Relaxed structures: Li3Cu3PAs

A uniaxial stress strained Li3Cu3PAs along [1-100]. Positive strain is tensile. Indices refer to the conventional cell of the ordered crystal (P3m1). The atoms and the rest of the lattice relaxed, so that the only stress is the imposed one.

Li3Cu3PAs (P3m1), -1% uniaxial strain along [1-100], relaxed in PBEsol:
{"group": "Cm", "cell": {"a": 6.973, "b": 4.097, "c": 7.46, "beta": 90.88}, "sites": [["As", "2a", 0.3376, 0, 0.2429], ["Cu", "2a", 0.1736, 0.5, 0.4286], ["Cu", "2a", 0.3381, 0, 0.5634], ["Cu", "2a", 0.4941, 0.5, 0.713], ["Li", "2a", 0.005, 0, 0.329], ["Li", "2a", 0.1687, 0.5, 0.0886], ["Li", "2a", 0.3261, 0, 0.898], ["P", "2a", 0.1568, 0.5, 0.7366]]}

Li3Cu3PAs (P3m1), +1% uniaxial strain along [1-100], relaxed in PBEsol:
{"group": "Cm", "cell": {"a": 7.114, "b": 4.041, "c": 7.45, "beta": 91.15}, "sites": [["As", "2a", 0.1701, 0.5, 0.2428], ["Cu", "2a", 0.1761, 0.5, 0.5631], ["Cu", "2a", 0.3455, 0, 0.429], ["Cu", "2a", 0.4942, 0.5, 0.7131], ["Li", "2a", 0.0066, 0, 0.3296], ["Li", "2a", 0.1557, 0.5, 0.8976], ["Li", "2a", 0.3325, 0, 0.0884], ["P", "2a", 0.3194, 0, 0.7364]]}

Li3Cu3PAs (P3m1), +2% uniaxial strain along [1-100], relaxed in PBEsol:
{"group": "Cm", "cell": {"a": 7.185, "b": 4.022, "c": 7.442, "beta": 91.68}, "sites": [["As", "2a", 0.1732, 0.5, 0.2428], ["Cu", "2a", 0.1773, 0.5, 0.5629], ["Cu", "2a", 0.3484, 0, 0.4299], ["Cu", "2a", 0.4917, 0.5, 0.7121], ["Li", "2a", 0.0097, 0, 0.3302], ["Li", "2a", 0.152, 0.5, 0.8972], ["Li", "2a", 0.3344, 0, 0.0884], ["P", "2a", 0.3134, 0, 0.7365]]}

Li3Cu3PAs (P3m1), +2% uniaxial strain along [1-100], other dimensions held, relaxed in PBEsol:
{"group": "Cm", "cell": {"a": 7.184, "b": 4.067, "c": 7.457, "beta": 90.0}, "sites": [["As", "2a", 0.1707, 0.5, 0.7569], ["Cu", "2a", 0.1798, 0.5, 0.4375], ["Cu", "2a", 0.3512, 0, 0.5691], ["Cu", "2a", 0.4921, 0.5, 0.2882], ["Li", "2a", 0.0083, 0, 0.671], ["Li", "2a", 0.152, 0.5, 0.103], ["Li", "2a", 0.3313, 0, 0.9107], ["P", "2a", 0.3146, 0, 0.2636]]}
